Relaxed structures: Cs2PtI6

Biaxial strain was applied to Cs2PtI6 in the (001) plane. Positive strain is tensile. The atoms and the rest of the lattice relaxed, so that the only stress is the imposed one.

Cs2PtI6 (Fm-3m), -2.4% biaxial strain in the (001) plane, relaxed in r2SCAN (VASP):
{"group": "I4/mmm", "cell": {"a": 7.984, "c": 11.824}, "sites": [["Cs", "4d", 0, 0.5, 0.25], ["I", "4e", 0, 0, 0.2283], ["I", "8h", 0.2389, 0.2389, 0], ["Pt", "2a", 0, 0, 0]]}

Cs2PtI6 (Fm-3m), -2.4% biaxial strain in the (001) plane, relaxed in PBEsol (VASP):
{"group": "I4/mmm", "cell": {"a": 7.787, "c": 11.537}, "sites": [["Cs", "4d", 0, 0.5, 0.25], ["I", "4e", 0, 0, 0.2319], ["I", "8h", 0.2427, 0.2427, 0], ["Pt", "2a", 0, 0, 0]]}

Cs2PtI6 (Fm-3m), -1.2% biaxial strain in the (001) plane, relaxed in r2SCAN (VASP):
{"group": "I4/mmm", "cell": {"a": 8.082, "c": 11.701}, "sites": [["Cs", "4d", 0, 0.5, 0.25], ["I", "4e", 0, 0, 0.2307], ["I", "8h", 0.2361, 0.2361, 0], ["Pt", "2a", 0, 0, 0]]}

Cs2PtI6 (Fm-3m), -1.2% biaxial strain in the (001) plane, relaxed in PBEsol (VASP):
{"group": "I4/mmm", "cell": {"a": 7.883, "c": 11.417}, "sites": [["Cs", "4d", 0, 0.5, 0.25], ["I", "4e", 0, 0, 0.2343], ["I", "8h", 0.2399, 0.2399, 0], ["Pt", "2a", 0, 0, 0]]}

Cs2PtI6 (Fm-3m), +1.2% biaxial strain in the (001) plane, relaxed in r2SCAN (VASP):
{"group": "I4/mmm", "cell": {"a": 8.278, "c": 11.426}, "sites": [["Cs", "4d", 0, 0.5, 0.25], ["I", "4e", 0, 0, 0.2364], ["I", "8h", 0.2307, 0.2307, 0], ["Pt", "2a", 0, 0, 0]]}

Cs2PtI6 (Fm-3m), +1.2% biaxial strain in the (001) plane, relaxed in PBEsol (VASP):
{"group": "I4/mmm", "cell": {"a": 8.075, "c": 11.14}, "sites": [["Cs", "4d", 0, 0.5, 0.25], ["I", "4e", 0, 0, 0.2402], ["I", "8h", 0.2344, 0.2344, 0], ["Pt", "2a", 0, 0, 0]]}

Cs2PtI6 (Fm-3m), +2.4% biaxial strain in the (001) plane, relaxed in r2SCAN (VASP):
{"group": "I4/mmm", "cell": {"a": 8.376, "c": 11.272}, "sites": [["Cs", "4d", 0, 0.5, 0.25], ["I", "4e", 0, 0, 0.2397], ["I", "8h", 0.2281, 0.2281, 0], ["Pt", "2a", 0, 0, 0]]}

Cs2PtI6 (Fm-3m), +2.4% biaxial strain in the (001) plane, relaxed in PBEsol (VASP):
{"group": "I4/mmm", "cell": {"a": 8.17, "c": 10.985}, "sites": [["Cs", "4d", 0, 0.5, 0.25], ["I", "4e", 0, 0, 0.2436], ["I", "8h", 0.2317, 0.2317, 0], ["Pt", "2a", 0, 0, 0]]}

Cs2PtI6 (Fm-3m), +2.4% biaxial strain in the (001) plane, other dimensions held, relaxed in r2SCAN (VASP):
{"group": "I4/mmm", "cell": {"a": 8.376, "c": 11.568}, "sites": [["Cs", "4d", 0, 0.5, 0.25], ["I", "4e", 0, 0, 0.2337], ["I", "8h", 0.2283, 0.2283, 0], ["Pt", "2a", 0, 0, 0]]}

Cs2PtI6 (Fm-3m), +2.4% biaxial strain in the (001) plane, other dimensions held, relaxed in PBEsol (VASP):
{"group": "I4/mmm", "cell": {"a": 8.17, "c": 11.284}, "sites": [["Cs", "4d", 0, 0.5, 0.25], ["I", "4e", 0, 0, 0.2373], ["I", "8h", 0.2318, 0.2318, 0], ["Pt", "2a", 0, 0, 0]]}
